Relaxed structures: Ti2FeIr

Superlattices of Ti2FeIr and Ti2FeRh were built with (001) interfaces. Each has n planes of Ir and then n of Rh, and n was varied. Each stands free: its atoms and lattice relaxed, so the two kinds of layer share one in-plane lattice. The two pure crystals are given unstrained, in the same structure.

Ti2FeIr (Fm-3m), spin-polarized, relaxed in PBEsol (VASP):
{"group": "Fm-3m", "cell": {"a": 6.028}, "sites": [["Fe", "4a", 0, 0, 0], ["Ir", "4b", 0, 0, 0.5], ["Ti", "8c", 0.25, 0.25, 0.25]]}

Ti2FeIr (Fm-3m), spin-polarized, relaxed in optPBE-vdW (VASP):
{"group": "Fm-3m", "cell": {"a": 6.118}, "sites": [["Fe", "4a", 0, 0, 0], ["Ir", "4b", 0, 0, 0.5], ["Ti", "8c", 0.25, 0.25, 0.25]]}

Ti2FeIr (Fm-3m), spin-polarized, relaxed in WC (GPAW):
{"group": "Fm-3m", "cell": {"a": 6.044}, "sites": [["Fe", "4a", 0, 0, 0], ["Ir", "4b", 0, 0, 0.5], ["Ti", "8c", 0.25, 0.25, 0.25]]}

Ti4Fe2IrRh (P4/mmm), 1 + 1 superlattice, spin-polarized, relaxed in optPBE-vdW (VASP):
{"group": "P4/mmm", "cell": {"a": 4.323, "c": 6.092}, "sites": [["Fe", "1a", 0, 0, 0], ["Fe", "1d", 0.5, 0.5, 0.5], ["Ir", "1b", 0, 0, 0.5], ["Rh", "1c", 0.5, 0.5, 0], ["Ti", "4i", 0, 0.5, 0.2497]]}

Ti4Fe2IrRh (P4/mmm), 1 + 1 superlattice, spin-polarized, relaxed in WC (GPAW):
{"group": "P4/mmm", "cell": {"a": 4.271, "c": 6.023}, "sites": [["Fe", "1a", 0, 0, 0], ["Fe", "1d", 0.5, 0.5, 0.5], ["Ir", "1b", 0, 0, 0.5], ["Rh", "1c", 0.5, 0.5, 0], ["Ti", "4i", 0, 0.5, 0.2497]]}

Ti2FeRh (Fm-3m), spin-polarized, relaxed in optPBE-vdW (VASP):
{"group": "Fm-3m", "cell": {"a": 6.092}, "sites": [["Fe", "4a", 0, 0, 0], ["Rh", "4b", 0, 0, 0.5], ["Ti", "8c", 0.25, 0.25, 0.25]]}

Ti2FeRh (Fm-3m), spin-polarized, relaxed in WC (GPAW):
{"group": "Fm-3m", "cell": {"a": 6.022}, "sites": [["Fe", "4a", 0, 0, 0], ["Rh", "4b", 0, 0, 0.5], ["Ti", "8c", 0.25, 0.25, 0.25]]}
